Relaxed structures: NbFe6Ge6

Shear strain was applied to NbFe6Ge6 between [1-100] and [0001]. The strain is the decrease of the right angle between them, in hundredths of a radian. Only the atoms relaxed in the strained cells.

NbFe6Ge6 (P6/mmm), +1.5% shear strain between [1-100] and [0001], spin-polarized, relaxed in PBE (VASP):
{"group": "C2/m", "cell": {"a": 8.701, "b": 5.024, "c": 8.088, "beta": 90.86}, "sites": [["Fe", "4i", 0.0006, 0.5, 0.7509], ["Fe", "8j", 0.2489, 0.2495, 0.249], ["Ge", "4i", 0.0009, 0, 0.6626], ["Ge", "4i", 0.1667, 0.5, 0], ["Ge", "4i", 0.1667, 0.5, 0.5], ["Nb", "2a", 0, 0, 0]]}

NbFe6Ge6 (P6/mmm), +3% shear strain between [1-100] and [0001], spin-polarized, relaxed in PBE (VASP):
{"group": "C2/m", "cell": {"a": 8.702, "b": 5.024, "c": 8.089, "beta": 91.72}, "sites": [["Fe", "4i", 0.0012, 0.5, 0.7508], ["Fe", "8j", 0.2479, 0.2491, 0.249], ["Ge", "4i", 0.0017, 0, 0.6626], ["Ge", "4i", 0.1668, 0.5, 0], ["Ge", "4i", 0.1668, 0.5, 0.5], ["Nb", "2a", 0, 0, 0]]}

NbFe6Ge6 (P6/mmm), +4.5% shear strain between [1-100] and [0001], spin-polarized, relaxed in PBE (VASP):
{"group": "C2/m", "cell": {"a": 8.703, "b": 5.024, "c": 8.09, "beta": 92.58}, "sites": [["Fe", "4i", 0.0018, 0.5, 0.7506], ["Fe", "8j", 0.2468, 0.2487, 0.249], ["Ge", "4i", 0.0026, 0, 0.6626], ["Ge", "4i", 0.1669, 0.5, 0], ["Ge", "4i", 0.1669, 0.5, 0.5], ["Nb", "2a", 0, 0, 0]]}
